Crystal record: Hf2AlN (R-3m)

This crystal was derived from Ti2AlN (R-3m) by replacing Ti by Hf.

Structure relaxed by PBEsol in our DFT code. Relaxed separately: the hybrid HSE06 (our DFT code).

Computing times, on virtual CPUs of a shared AMD EPYC server
Method | k-points | One run
PBEsol (our DFT code) | 16×16×16 | 72 s on 1 CPU
r2SCAN (our DFT code) | 16×16×16 | 77 s on 1 CPU
MS-B86bl (VASP) | 16×16×16 | not given
HSE06 (our DFT code) | 13×13×13 | 55 s on 16 CPUs
One run is the wall time to compute the 4-atom cell from scratch, at fixed geometry with those k-points, plus any analysis of its bands, orbitals and charges, which differs between methods.

The plasma energy is the unscreened one, from the bands' slopes on the Fermi surface, which was sampled on a fine grid of its own, and not on the k-mesh. It is not the plasmon's energy, which is shifted by transitions between bands. Among metals that have been measured, Drude fits to optical data mostly come within 10% of such values for simple and noble metals. They are up to about 40% lower for transition metals and their compounds, and lower still for strongly correlated ones. The mean over directions is a root mean square. Spin-orbit coupling can matter with Hf: in tests on metals with 5d elements, it lowered the plasma energy by 5% typically and 17% at most. The resistivity is only the part that phonons cause in a perfect, ordered crystal, by the Boltzmann equation with harmonic phonons and no thermal expansion. In tests, half of 74 compounds measured 1.1 to 2 times r2SCAN's value, or 1.2 to 2.1 times PBEsol's, in part from their defects. A quarter measured more, carbides often several times as much, and a few about a third less than was computed. Spin-orbit coupling is left out, and can matter with Hf: in tests with Ta, W, Re, Ir and Pt, leaving it out put the resistivity 4 to 36% low. The mean over directions is the inverse of the mean conductivity, and is near a polycrystal's value. HSE06 tends to make a metal's bands too wide and its moments too large, so a GGA is often nearer to measurement.

The crystal is trigonal (R-3m). Its primitive cell in JSON:
{"lattice_angstrom": [[-3.16, 0.0, 0.0], [1.58, -2.7367, 0.0], [1.58, 0.9122, 7.1624]], "species": ["N", "Al", "Hf", "Hf"], "fractional": [[0.0, 0.5, 0.5], [0.0, 0.0, 0.0], [0.4512, 0.2256, 0.6768], [0.5488, 0.7744, 0.3232]]}

Formation energy (eV/atom): PBEsol gives −1.103, HSE06 gives −1.060
Volume per atom (Å³): PBEsol gives 15.49, HSE06 gives 15.73
Resistivity from phonons at 300 K (mean over directions), in μΩ cm: PBEsol gives 21.9
Drude plasma energy (mean over directions), in eV: PBEsol gives 4.30

It has no band gap in PBEsol, and the states at the Fermi level are mainly Hf d. It has none in HSE06 either.

At 0 K, PBEsol finds no imaginary vibration in a supercell of 500 atoms.